Relaxed structures: Ta7NbC2N2

Biaxial strain was applied to Ta7NbC2N2 in the (010) plane. Positive strain is tensile. Indices refer to the conventional cell of the ordered crystal (Pm). The atoms and the rest of the lattice relaxed, so that the only stress is the imposed one.

Ta7NbC2N2 (Pm), -1.2% biaxial strain in the (010) plane, relaxed in r2SCAN:
{"group": "Pm", "cell": {"a": 4.841, "b": 3.129, "c": 10.632, "beta": 90.19}, "sites": [["C", "1a", 0.4996, 0, 0.6258], ["C", "1b", 0.5001, 0.5, 0.3743], ["N", "1a", 0.5011, 0, 0.127], ["N", "1b", 0.5025, 0.5, 0.873], ["Nb", "1a", 0.2461, 0, 0.9577], ["Ta", "1a", 0.2466, 0, 0.4578], ["Ta", "1a", 0.7538, 0, 0.7931], ["Ta", "1a", 0.7555, 0, 0.2915], ["Ta", "1b", 0.2453, 0.5, 0.7091], ["Ta", "1b", 0.2458, 0.5, 0.2066], ["Ta", "1b", 0.7504, 0.5, 0.0419], ["Ta", "1b", 0.7534, 0.5, 0.5423]]}

Ta7NbC2N2 (Pm), -1.2% biaxial strain in the (010) plane, relaxed in PBEsol:
{"group": "Pm", "cell": {"a": 4.807, "b": 3.118, "c": 10.595, "beta": 90.16}, "sites": [["C", "1a", 0.4993, 0, 0.6256], ["C", "1b", 0.5003, 0.5, 0.3745], ["N", "1a", 0.501, 0, 0.1269], ["N", "1b", 0.5013, 0.5, 0.873], ["Nb", "1a", 0.2488, 0, 0.958], ["Ta", "1a", 0.2469, 0, 0.4579], ["Ta", "1a", 0.7523, 0, 0.7931], ["Ta", "1a", 0.755, 0, 0.2913], ["Ta", "1b", 0.2455, 0.5, 0.7093], ["Ta", "1b", 0.2474, 0.5, 0.2068], ["Ta", "1b", 0.7492, 0.5, 0.0416], ["Ta", "1b", 0.7529, 0.5, 0.5422]]}

Ta7NbC2N2 (Pm), -2.4% biaxial strain in the (010) plane, relaxed in r2SCAN:
{"group": "Pm", "cell": {"a": 4.782, "b": 3.158, "c": 10.503, "beta": 90.19}, "sites": [["C", "1a", 0.4996, 0, 0.6257], ["C", "1b", 0.5002, 0.5, 0.3743], ["N", "1a", 0.501, 0, 0.1268], ["N", "1b", 0.5023, 0.5, 0.8732], ["Nb", "1a", 0.2454, 0, 0.9577], ["Ta", "1a", 0.2457, 0, 0.4577], ["Ta", "1a", 0.7543, 0, 0.7933], ["Ta", "1a", 0.7562, 0, 0.2914], ["Ta", "1b", 0.2445, 0.5, 0.7091], ["Ta", "1b", 0.2454, 0.5, 0.2064], ["Ta", "1b", 0.7513, 0.5, 0.0419], ["Ta", "1b", 0.7542, 0.5, 0.5424]]}

Ta7NbC2N2 (Pm), -2.4% biaxial strain in the (010) plane, relaxed in PBEsol:
{"group": "Pm", "cell": {"a": 4.748, "b": 3.146, "c": 10.466, "beta": 90.16}, "sites": [["C", "1a", 0.4994, 0, 0.6256], ["C", "1b", 0.5003, 0.5, 0.3745], ["N", "1a", 0.5009, 0, 0.1267], ["N", "1b", 0.5012, 0.5, 0.8732], ["Nb", "1a", 0.248, 0, 0.9577], ["Ta", "1a", 0.2459, 0, 0.4576], ["Ta", "1a", 0.753, 0, 0.7935], ["Ta", "1a", 0.7558, 0, 0.2914], ["Ta", "1b", 0.2447, 0.5, 0.7091], ["Ta", "1b", 0.2468, 0.5, 0.2064], ["Ta", "1b", 0.7502, 0.5, 0.0419], ["Ta", "1b", 0.7539, 0.5, 0.5425]]}

Ta7NbC2N2 (Pm), -3.6% biaxial strain in the (010) plane, relaxed in r2SCAN:
{"group": "Pm", "cell": {"a": 4.723, "b": 3.187, "c": 10.374, "beta": 90.19}, "sites": [["C", "1a", 0.4996, 0, 0.6257], ["C", "1b", 0.5003, 0.5, 0.3744], ["N", "1a", 0.5008, 0, 0.1266], ["N", "1b", 0.5021, 0.5, 0.8733], ["Nb", "1a", 0.2449, 0, 0.9577], ["Ta", "1a", 0.2448, 0, 0.4577], ["Ta", "1a", 0.7547, 0, 0.7935], ["Ta", "1a", 0.7571, 0, 0.2913], ["Ta", "1b", 0.2437, 0.5, 0.7091], ["Ta", "1b", 0.245, 0.5, 0.2063], ["Ta", "1b", 0.752, 0.5, 0.042], ["Ta", "1b", 0.7551, 0.5, 0.5424]]}

Ta7NbC2N2 (Pm), -3.6% biaxial strain in the (010) plane, relaxed in PBEsol:
{"group": "Pm", "cell": {"a": 4.69, "b": 3.175, "c": 10.337, "beta": 90.16}, "sites": [["C", "1a", 0.4994, 0, 0.6256], ["C", "1b", 0.5003, 0.5, 0.3746], ["N", "1a", 0.5007, 0, 0.1265], ["N", "1b", 0.5011, 0.5, 0.8733], ["Nb", "1a", 0.2472, 0, 0.9577], ["Ta", "1a", 0.245, 0, 0.4575], ["Ta", "1a", 0.7537, 0, 0.7938], ["Ta", "1a", 0.7566, 0, 0.2914], ["Ta", "1b", 0.244, 0.5, 0.709], ["Ta", "1b", 0.2461, 0.5, 0.2062], ["Ta", "1b", 0.7511, 0.5, 0.042], ["Ta", "1b", 0.7548, 0.5, 0.5426]]}

Ta7NbC2N2 (Pm), -3.6% biaxial strain in the (010) plane, other dimensions held, relaxed in r2SCAN:
{"group": "Pm", "cell": {"a": 4.723, "b": 3.1, "c": 10.374, "beta": 90.19}, "sites": [["C", "1a", 0.4996, 0, 0.6257], ["C", "1b", 0.5002, 0.5, 0.3744], ["N", "1a", 0.5009, 0, 0.1266], ["N", "1b", 0.5019, 0.5, 0.8733], ["Nb", "1a", 0.244, 0, 0.9576], ["Ta", "1a", 0.2439, 0, 0.4576], ["Ta", "1a", 0.7559, 0, 0.7935], ["Ta", "1a", 0.758, 0, 0.2915], ["Ta", "1b", 0.2426, 0.5, 0.709], ["Ta", "1b", 0.2439, 0.5, 0.2062], ["Ta", "1b", 0.7532, 0.5, 0.0421], ["Ta", "1b", 0.756, 0.5, 0.5425]]}

Ta7NbC2N2 (Pm), -3.6% biaxial strain in the (010) plane, other dimensions held, relaxed in PBEsol:
{"group": "Pm", "cell": {"a": 4.69, "b": 3.09, "c": 10.337, "beta": 90.16}, "sites": [["C", "1a", 0.4994, 0, 0.6256], ["C", "1b", 0.5003, 0.5, 0.3746], ["N", "1a", 0.5009, 0, 0.1266], ["N", "1b", 0.5009, 0.5, 0.8733], ["Nb", "1a", 0.2463, 0, 0.9576], ["Ta", "1a", 0.2439, 0, 0.4576], ["Ta", "1a", 0.7548, 0, 0.7936], ["Ta", "1a", 0.7577, 0, 0.2914], ["Ta", "1b", 0.2427, 0.5, 0.709], ["Ta", "1b", 0.245, 0.5, 0.2063], ["Ta", "1b", 0.7523, 0.5, 0.042], ["Ta", "1b", 0.7558, 0.5, 0.5425]]}
